Relaxed structures: Pd9Ni2Te

In Pd9Ni2Te, one Pd atom in 18 (site 2 of 4) was replaced by Mn or Pt. All runs used one cell of 24 atoms, in which the atoms and the lattice relaxed.

Pd9Ni2Te (P4/mmm), spin-polarized, relaxed in r2SCAN (doubtful: the run may have ended in a false, metastable or unconverged electronic or spin state):
{"group": "P4/mmm", "cell": {"a": 3.915, "c": 11.666}, "sites": [["Ni", "2g", 0, 0, 0.3433], ["Pd", "1c", 0.5, 0.5, 0], ["Pd", "2e", 0, 0.5, 0.5], ["Pd", "2h", 0.5, 0.5, 0.3415], ["Pd", "4i", 0, 0.5, 0.1809], ["Te", "1a", 0, 0, 0]]}

Pd9Ni2Te (P4/mmm), spin-polarized, relaxed in PBEsol:
{"group": "P4/mmm", "cell": {"a": 3.889, "c": 11.487}, "sites": [["Ni", "2g", 0, 0, 0.3438], ["Pd", "1c", 0.5, 0.5, 0], ["Pd", "2e", 0, 0.5, 0.5], ["Pd", "2h", 0.5, 0.5, 0.3405], ["Pd", "4i", 0, 0.5, 0.1797], ["Te", "1a", 0, 0, 0]]}

Mn substituting for Pd (site 2 of 4) in Pd9Ni2Te (P4/mmm), 1 in 18, spin-polarized, relaxed in r2SCAN (doubtful: the cells may be in different spin or electronic states, so their differences needn't come from the stated change):
{"group": "Fmmm", "cell": {"a": 7.767, "b": 7.86, "c": 23.502}, "sites": [["Mn", "4b", 0, 0, 0.5], ["Ni", "16m", 0, 0.2478, 0.0794], ["Pd", "4a", 0, 0, 0], ["Pd", "8d", 0.25, 0, 0.25], ["Pd", "8e", 0.25, 0.25, 0], ["Pd", "8i", 0, 0, 0.1608], ["Pd", "8i", 0, 0, 0.3414], ["Pd", "16j", 0.25, 0.25, 0.1593], ["Pd", "16n", 0.2463, 0, 0.4211], ["Te", "8c", 0, 0.25, 0.25]]}

Mn substituting for Pd (site 2 of 4) in Pd9Ni2Te (P4/mmm), 1 in 18, spin-polarized, relaxed in PBEsol:
{"group": "Fmmm", "cell": {"a": 7.704, "b": 7.791, "c": 23.062}, "sites": [["Mn", "4b", 0, 0, 0.5], ["Ni", "16m", 0, 0.249, 0.0778], ["Pd", "4a", 0, 0, 0], ["Pd", "8d", 0.25, 0, 0.25], ["Pd", "8e", 0.25, 0.25, 0], ["Pd", "8i", 0, 0, 0.1599], ["Pd", "8i", 0, 0, 0.3395], ["Pd", "16j", 0.25, 0.25, 0.1595], ["Pd", "16n", 0.2441, 0, 0.4212], ["Te", "8c", 0, 0.25, 0.25]]}

Pt substituting for Pd (site 2 of 4) in Pd9Ni2Te (P4/mmm), 1 in 18, spin-polarized, relaxed in r2SCAN (doubtful: the cells may be in different spin or electronic states, so their differences needn't come from the stated change):
{"group": "Fmmm", "cell": {"a": 7.826, "b": 7.856, "c": 23.416}, "sites": [["Ni", "16n", 0.249, 0, 0.4212], ["Pd", "4a", 0, 0, 0], ["Pd", "8c", 0, 0.25, 0.25], ["Pd", "8e", 0.25, 0.25, 0], ["Pd", "8i", 0, 0, 0.1578], ["Pd", "8i", 0, 0, 0.3387], ["Pd", "16j", 0.25, 0.25, 0.1598], ["Pd", "16m", 0, 0.2478, 0.4204], ["Pt", "4b", 0, 0, 0.5], ["Te", "8d", 0.25, 0, 0.25]]}

Pt substituting for Pd (site 2 of 4) in Pd9Ni2Te (P4/mmm), 1 in 18, spin-polarized, relaxed in PBEsol:
{"group": "Fmmm", "cell": {"a": 7.771, "b": 7.775, "c": 23.03}, "sites": [["Ni", "16m", 0, 0.2484, 0.422], ["Pd", "4a", 0, 0, 0], ["Pd", "8d", 0.25, 0, 0.25], ["Pd", "8e", 0.25, 0.25, 0], ["Pd", "8i", 0, 0, 0.1596], ["Pd", "8i", 0, 0, 0.3393], ["Pd", "16j", 0.25, 0.25, 0.1603], ["Pd", "16n", 0.2496, 0, 0.4201], ["Pt", "4b", 0, 0, 0.5], ["Te", "8c", 0, 0.25, 0.25]]}
